Orthorhombic Ir2PdZn3 from first principles

This crystal was modelled from Ir2AuZn3 (Cmmm) by replacing Au by Pd.

How was it computed?
The geometry is from r2SCAN (our DFT code, 500 eV cutoff) under symmetry constraints. Values from the hybrid HSE06 (our DFT code), PBEsol (our DFT code) and the machine-learned potential PET-OMAD-S follow a separate relaxation.

Computing times, on virtual CPUs of a shared AMD EPYC server
Method | k-points | One run
r2SCAN (our DFT code) | 9×9×11 | 66 s on 1 CPU
PBEsol (our DFT code) | 9×9×11 | 44 s on 1 CPU
SCAN (VASP) | 9×9×11 | not given
HSE06 (our DFT code) | 7×7×9 | 46 s on 4 CPUs
PET-OMAD-S | n/a | under 1 s on 1 CPU
One run is the wall time to compute the 6-atom cell from scratch, at fixed geometry with those k-points, plus any analysis of its bands, orbitals and charges, which differs between methods.

HSE06 tends to make a metal's bands too wide and its moments too large, so a GGA is often nearer to measurement. The density of states is a broadened average over interpolated bands, and can be 20% or more from the value at the Fermi level itself.

Where are the atoms?
The crystal is orthorhombic (Cmmm). Its primitive cell in POSCAR format:
Ir2PdZn3
1.0
2.115 -6.3445 0
2.115 6.3445 0
0 0 3.0432
Zn Ir Pd
3 2 1
Direct
0.5 0.5 0.5
0.8318 0.1682 0.5
0.1682 0.8318 0.5
0.6651 0.3349 0
0.3349 0.6651 0
0 0 0

What is known of its stability?
At 0 K, r2SCAN finds no imaginary vibration at the zone centre.

What does the calculation predict?
Property | r2SCAN | HSE06 | PBEsol | PET-OMAD-S
Volume per atom (Å³) | 13.61 | 13.71 | 13.45 | 13.43
Bulk modulus (GPa) | n/a | n/a | 214 | 199
Density of states at E_F (states/eV per atom) | 0.38 | 0.27 | 0.46 | n/a
Shear modulus (GPa) | n/a | n/a | 84 | 77
Debye temperature from elasticity (K) | n/a | n/a | 343 | 327
Highest phonon at Γ (cm⁻¹) | 233 | 231 | 238 | 236

It has no band gap in r2SCAN, and the states at the Fermi level are mainly Ir d. It has none in HSE06 either.